Relaxed structures: Ge2Bi2Te5

In Ge2Bi2Te5, every Bi atom was replaced by P or Sb. Each began in the structure of Ge2Bi2Te5, and the atoms and the lattice relaxed within its symmetry.

Ge2Bi2Te5 (P-3m1), relaxed in rVV10 (Quantum ESPRESSO):
{"group": "P-3m1", "cell": {"a": 4.402, "c": 17.477}, "sites": [["Bi", "2c", 0, 0, 0.182], ["Ge", "2d", "1/3", "2/3", 0.401], ["Te", "1b", 0, 0, 0.5], ["Te", "2d", "1/3", "2/3", 0.08], ["Te", "2d", "1/3", "2/3", 0.6959]]}

Ge2P2Te5 (P-3m1), relaxed in rev-vdW-DF2 (VASP):
{"group": "P-3m1", "cell": {"a": 4.07, "c": 16.491}, "sites": [["Ge", "2d", "1/3", "2/3", 0.39], ["P", "2c", 0, 0, 0.1765], ["Te", "1b", 0, 0, 0.5], ["Te", "2d", "1/3", "2/3", 0.0876], ["Te", "2d", "1/3", "2/3", 0.7172]]}

Ge2Sb2Te5 (P-3m1), relaxed in r2SCAN+rVV10 (VASP):
{"group": "P-3m1", "cell": {"a": 4.248, "c": 17.293}, "sites": [["Ge", "2d", "1/3", "2/3", 0.4009], ["Sb", "2c", 0, 0, 0.1876], ["Te", "1b", 0, 0, 0.5], ["Te", "2d", "1/3", "2/3", 0.0887], ["Te", "2d", "1/3", "2/3", 0.6954]]}

Ge2Sb2Te5 (P-3m1), relaxed in rVV10 (Quantum ESPRESSO):
{"group": "P-3m1", "cell": {"a": 4.353, "c": 17.315}, "sites": [["Ge", "2d", "1/3", "2/3", 0.3986], ["Sb", "2c", 0, 0, 0.1811], ["Te", "1b", 0, 0, 0.5], ["Te", "2d", "1/3", "2/3", 0.081], ["Te", "2d", "1/3", "2/3", 0.7001]]}

Ge2Sb2Te5 (P-3m1), held on the lattice of Ge2Bi2Te5, relaxed in r2SCAN+rVV10 (VASP):
{"group": "P-3m1", "cell": {"a": 4.305, "c": 17.488}, "sites": [["Ge", "2d", "1/3", "2/3", 0.402], ["Sb", "2c", 0, 0, 0.1912], ["Te", "1b", 0, 0, 0.5], ["Te", "2d", "1/3", "2/3", 0.0946], ["Te", "2d", "1/3", "2/3", 0.6933]]}

Ge2Sb2Te5 (P-3m1), held on the lattice of Ge2Bi2Te5, relaxed in rev-vdW-DF2 (VASP):
{"group": "P-3m1", "cell": {"a": 4.33, "c": 17.325}, "sites": [["Ge", "2d", "1/3", "2/3", 0.4001], ["Sb", "2c", 0, 0, 0.186], ["Te", "1b", 0, 0, 0.5], ["Te", "2d", "1/3", "2/3", 0.0872], ["Te", "2d", "1/3", "2/3", 0.697]]}
